Relaxed structures: Ru

A uniaxial stress strained pure Ru along [0001]. Positive strain is tensile. The atoms and the rest of the lattice relaxed, so that the only stress is the imposed one.

Ru (P63/mmc), -1.5% uniaxial strain along [0001], relaxed in r2SCAN (our DFT code):
{"group": "P6_3/mmc", "cell": {"a": 2.712, "c": 4.205}, "sites": [["Ru", "2c", "1/3", "2/3", 0.25]]}

Ru (P63/mmc), -1.5% uniaxial strain along [0001], relaxed in PBEsol (VASP):
{"group": "P6_3/mmc", "cell": {"a": 2.699, "c": 4.19}, "sites": [["Ru", "2c", "1/3", "2/3", 0.25]]}

Ru (P63/mmc), -1.5% uniaxial strain along [0001], relaxed in N12 (VASP):
{"group": "P6_3/mmc", "cell": {"a": 2.707, "c": 4.194}, "sites": [["Ru", "2c", "1/3", "2/3", 0.25]]}

Ru (P63/mmc), -1.5% uniaxial strain along [0001], relaxed in LDA (our DFT code):
{"group": "P6_3/mmc", "cell": {"a": 2.683, "c": 4.166}, "sites": [["Ru", "2c", "1/3", "2/3", 0.25]]}

Ru (P63/mmc), -1.5% uniaxial strain along [0001], relaxed in HSE06 (our DFT code):
{"group": "P6_3/mmc", "cell": {"a": 2.691, "c": 4.172}, "sites": [["Ru", "2c", "1/3", "2/3", 0.25]]}

Ru (P63/mmc), +1.5% uniaxial strain along [0001], relaxed in r2SCAN (our DFT code):
{"group": "P6_3/mmc", "cell": {"a": 2.693, "c": 4.333}, "sites": [["Ru", "2c", "1/3", "2/3", 0.25]]}

Ru (P63/mmc), +1.5% uniaxial strain along [0001], relaxed in PBEsol (VASP):
{"group": "P6_3/mmc", "cell": {"a": 2.68, "c": 4.318}, "sites": [["Ru", "2c", "1/3", "2/3", 0.25]]}

Ru (P63/mmc), +1.5% uniaxial strain along [0001], relaxed in N12 (VASP):
{"group": "P6_3/mmc", "cell": {"a": 2.687, "c": 4.322}, "sites": [["Ru", "2c", "1/3", "2/3", 0.25]]}

Ru (P63/mmc), +1.5% uniaxial strain along [0001], relaxed in LDA (our DFT code):
{"group": "P6_3/mmc", "cell": {"a": 2.664, "c": 4.293}, "sites": [["Ru", "2c", "1/3", "2/3", 0.25]]}

Ru (P63/mmc), +1.5% uniaxial strain along [0001], relaxed in HSE06 (our DFT code):
{"group": "P6_3/mmc", "cell": {"a": 2.673, "c": 4.299}, "sites": [["Ru", "2c", "1/3", "2/3", 0.25]]}

Ru (P63/mmc), +3% uniaxial strain along [0001], relaxed in r2SCAN (our DFT code):
{"group": "P6_3/mmc", "cell": {"a": 2.686, "c": 4.397}, "sites": [["Ru", "2c", "1/3", "2/3", 0.25]]}

Ru (P63/mmc), +3% uniaxial strain along [0001], relaxed in PBEsol (VASP):
{"group": "P6_3/mmc", "cell": {"a": 2.673, "c": 4.381}, "sites": [["Ru", "2c", "1/3", "2/3", 0.25]]}

Ru (P63/mmc), +3% uniaxial strain along [0001], relaxed in N12 (VASP):
{"group": "P6_3/mmc", "cell": {"a": 2.679, "c": 4.386}, "sites": [["Ru", "2c", "1/3", "2/3", 0.25]]}

Ru (P63/mmc), +3% uniaxial strain along [0001], relaxed in LDA (our DFT code):
{"group": "P6_3/mmc", "cell": {"a": 2.657, "c": 4.356}, "sites": [["Ru", "2c", "1/3", "2/3", 0.25]]}

Ru (P63/mmc), +3% uniaxial strain along [0001], relaxed in HSE06 (our DFT code):
{"group": "P6_3/mmc", "cell": {"a": 2.665, "c": 4.362}, "sites": [["Ru", "2c", "1/3", "2/3", 0.25]]}

Ru (P63/mmc), +3% uniaxial strain along [0001], other dimensions held, relaxed in r2SCAN (our DFT code):
{"group": "P6_3/mmc", "cell": {"a": 2.701, "c": 4.397}, "sites": [["Ru", "2c", "1/3", "2/3", 0.25]]}

Ru (P63/mmc), +3% uniaxial strain along [0001], other dimensions held, relaxed in PBEsol (VASP):
{"group": "P6_3/mmc", "cell": {"a": 2.688, "c": 4.381}, "sites": [["Ru", "2c", "1/3", "2/3", 0.25]]}

Ru (P63/mmc), +3% uniaxial strain along [0001], other dimensions held, relaxed in N12 (VASP):
{"group": "P6_3/mmc", "cell": {"a": 2.696, "c": 4.386}, "sites": [["Ru", "2c", "1/3", "2/3", 0.25]]}

Ru (P63/mmc), +3% uniaxial strain along [0001], other dimensions held, relaxed in LDA (our DFT code):
{"group": "P6_3/mmc", "cell": {"a": 2.673, "c": 4.356}, "sites": [["Ru", "2c", "1/3", "2/3", 0.25]]}

Ru (P63/mmc), +3% uniaxial strain along [0001], other dimensions held, relaxed in HSE06 (our DFT code):
{"group": "P6_3/mmc", "cell": {"a": 2.682, "c": 4.362}, "sites": [["Ru", "2c", "1/3", "2/3", 0.25]]}
